Relaxed structures: NbRuNiAl

In NbRuNiAl, one Ru atom in 8 was replaced by Fe, Pd or Au. All runs used one cell of 32 atoms, in which the atoms and the lattice relaxed.

NbRuNiAl (F-43m), relaxed in r2SCAN:
{"group": "F-43m", "cell": {"a": 6.079}, "sites": [["Al", "4a", 0, 0, 0], ["Nb", "4b", 0, 0, 0.5], ["Ni", "4c", 0.25, 0.25, 0.25], ["Ru", "4d", 0.25, 0.25, 0.75]]}

NbRuNiAl (F-43m), relaxed in PBEsol:
{"group": "F-43m", "cell": {"a": 6.053}, "sites": [["Al", "4a", 0, 0, 0], ["Nb", "4b", 0, 0, 0.5], ["Ni", "4c", 0.25, 0.25, 0.25], ["Ru", "4d", 0.25, 0.25, 0.75]]}

NbRuNiAl (F-43m), relaxed in HSE06:
{"group": "F-43m", "cell": {"a": 6.059}, "sites": [["Al", "4a", 0, 0, 0], ["Nb", "4b", 0, 0, 0.5], ["Ni", "4c", 0.25, 0.25, 0.25], ["Ru", "4d", 0.25, 0.25, 0.75]]}

Fe substituting for Ru in NbRuNiAl (F-43m), 1 in 8, spin-polarized, relaxed in r2SCAN:
{"group": "F-43m", "cell": {"a": 12.16}, "sites": [["Al", "16e", 0.1246, 0.1246, 0.1246], ["Al", "16e", 0.1269, 0.1269, 0.6269], ["Fe", "4d", 0.25, 0.25, 0.75], ["Nb", "16e", 0.1248, 0.1248, 0.3752], ["Nb", "16e", 0.1268, 0.1268, 0.8732], ["Ni", "4a", 0, 0, 0], ["Ni", "4b", 0, 0, 0.5], ["Ni", "24g", 0.0011, 0.25, 0.25], ["Ru", "4c", 0.25, 0.25, 0.25], ["Ru", "24f", 0, 0, 0.2499]]}

Fe substituting for Ru in NbRuNiAl (F-43m), 1 in 8, spin-polarized, relaxed in PBEsol:
{"group": "F-43m", "cell": {"a": 12.069}, "sites": [["Al", "16e", 0.1241, 0.1241, 0.1241], ["Al", "16e", 0.1268, 0.1268, 0.6268], ["Fe", "4d", 0.25, 0.25, 0.75], ["Nb", "16e", 0.1247, 0.1247, 0.3753], ["Nb", "16e", 0.1283, 0.1283, 0.8717], ["Ni", "4a", 0, 0, 0], ["Ni", "4b", 0, 0, 0.5], ["Ni", "24g", 0.0024, 0.25, 0.25], ["Ru", "4c", 0.25, 0.25, 0.25], ["Ru", "24f", 0, 0, 0.25]]}

Fe substituting for Ru in NbRuNiAl (F-43m), 1 in 8, spin-polarized, relaxed in HSE06:
{"group": "F-43m", "cell": {"a": 12.14}, "sites": [["Al", "16e", 0.1247, 0.1247, 0.1247], ["Al", "16e", 0.1269, 0.1269, 0.6269], ["Fe", "4d", 0.25, 0.25, 0.75], ["Nb", "16e", 0.1249, 0.1249, 0.3751], ["Nb", "16e", 0.1266, 0.1266, 0.8734], ["Ni", "4a", 0, 0, 0], ["Ni", "4b", 0, 0, 0.5], ["Ni", "24g", 0.0015, 0.25, 0.25], ["Ru", "4c", 0.25, 0.25, 0.25], ["Ru", "24f", 0, 0, 0.2497]]}

Pd substituting for Ru in NbRuNiAl (F-43m), 1 in 8, relaxed in r2SCAN:
{"group": "F-43m", "cell": {"a": 12.179}, "sites": [["Al", "16e", 0.1253, 0.1253, 0.6253], ["Al", "16e", 0.1253, 0.1253, 0.1253], ["Nb", "16e", 0.1233, 0.1233, 0.8767], ["Nb", "16e", 0.1248, 0.1248, 0.3752], ["Ni", "4a", 0, 0, 0], ["Ni", "4b", 0, 0, 0.5], ["Ni", "24g", 0.0062, 0.25, 0.25], ["Pd", "4d", 0.25, 0.25, 0.75], ["Ru", "4c", 0.25, 0.25, 0.25], ["Ru", "24f", 0, 0, 0.2498]]}

Pd substituting for Ru in NbRuNiAl (F-43m), 1 in 8, relaxed in PBEsol:
{"group": "F-43m", "cell": {"a": 12.126}, "sites": [["Al", "16e", 0.1254, 0.1254, 0.1254], ["Al", "16e", 0.1254, 0.1254, 0.6254], ["Nb", "16e", 0.1232, 0.1232, 0.8768], ["Nb", "16e", 0.1249, 0.1249, 0.3751], ["Ni", "4a", 0, 0, 0], ["Ni", "4b", 0, 0, 0.5], ["Ni", "24g", 0.0055, 0.25, 0.25], ["Pd", "4d", 0.25, 0.25, 0.75], ["Ru", "4c", 0.25, 0.25, 0.25], ["Ru", "24f", 0, 0, 0.2498]]}

Pd substituting for Ru in NbRuNiAl (F-43m), 1 in 8, relaxed in HSE06:
{"group": "F-43m", "cell": {"a": 12.143}, "sites": [["Al", "16e", 0.1253, 0.1253, 0.1253], ["Al", "16e", 0.1255, 0.1255, 0.6255], ["Nb", "16e", 0.1223, 0.1223, 0.8777], ["Nb", "16e", 0.125, 0.125, 0.375], ["Ni", "4a", 0, 0, 0], ["Ni", "4b", 0, 0, 0.5], ["Ni", "24g", 0.0085, 0.25, 0.25], ["Pd", "4d", 0.25, 0.25, 0.75], ["Ru", "4c", 0.25, 0.25, 0.25], ["Ru", "24f", 0, 0, 0.2502]]}

Au substituting for Ru in NbRuNiAl (F-43m), 1 in 8, relaxed in r2SCAN:
{"group": "F-43m", "cell": {"a": 12.207}, "sites": [["Al", "16e", 0.124, 0.124, 0.624], ["Al", "16e", 0.1256, 0.1256, 0.1256], ["Au", "4d", 0.25, 0.25, 0.75], ["Nb", "16e", 0.1218, 0.1218, 0.8782], ["Nb", "16e", 0.125, 0.125, 0.375], ["Ni", "4a", 0, 0, 0], ["Ni", "4b", 0, 0, 0.5], ["Ni", "24g", 0.0079, 0.25, 0.25], ["Ru", "4c", 0.25, 0.25, 0.25], ["Ru", "24f", 0, 0, 0.2497]]}

Au substituting for Ru in NbRuNiAl (F-43m), 1 in 8, relaxed in PBEsol:
{"group": "F-43m", "cell": {"a": 12.154}, "sites": [["Al", "16e", 0.124, 0.124, 0.624], ["Al", "16e", 0.1256, 0.1256, 0.1256], ["Au", "4d", 0.25, 0.25, 0.75], ["Nb", "16e", 0.1218, 0.1218, 0.8782], ["Nb", "16e", 0.1251, 0.1251, 0.3749], ["Ni", "4a", 0, 0, 0], ["Ni", "4b", 0, 0, 0.5], ["Ni", "24g", 0.007, 0.25, 0.25], ["Ru", "4c", 0.25, 0.25, 0.25], ["Ru", "24f", 0, 0, 0.2498]]}

Au substituting for Ru in NbRuNiAl (F-43m), 1 in 8, relaxed in HSE06:
{"group": "F-43m", "cell": {"a": 12.172}, "sites": [["Al", "16e", 0.1241, 0.1241, 0.6241], ["Al", "16e", 0.1256, 0.1256, 0.1256], ["Au", "4d", 0.25, 0.25, 0.75], ["Nb", "16e", 0.1208, 0.1208, 0.8792], ["Nb", "16e", 0.1251, 0.1251, 0.3749], ["Ni", "4a", 0, 0, 0], ["Ni", "4b", 0, 0, 0.5], ["Ni", "24g", 0.0097, 0.25, 0.25], ["Ru", "4c", 0.25, 0.25, 0.25], ["Ru", "24f", 0, 0, 0.2502]]}
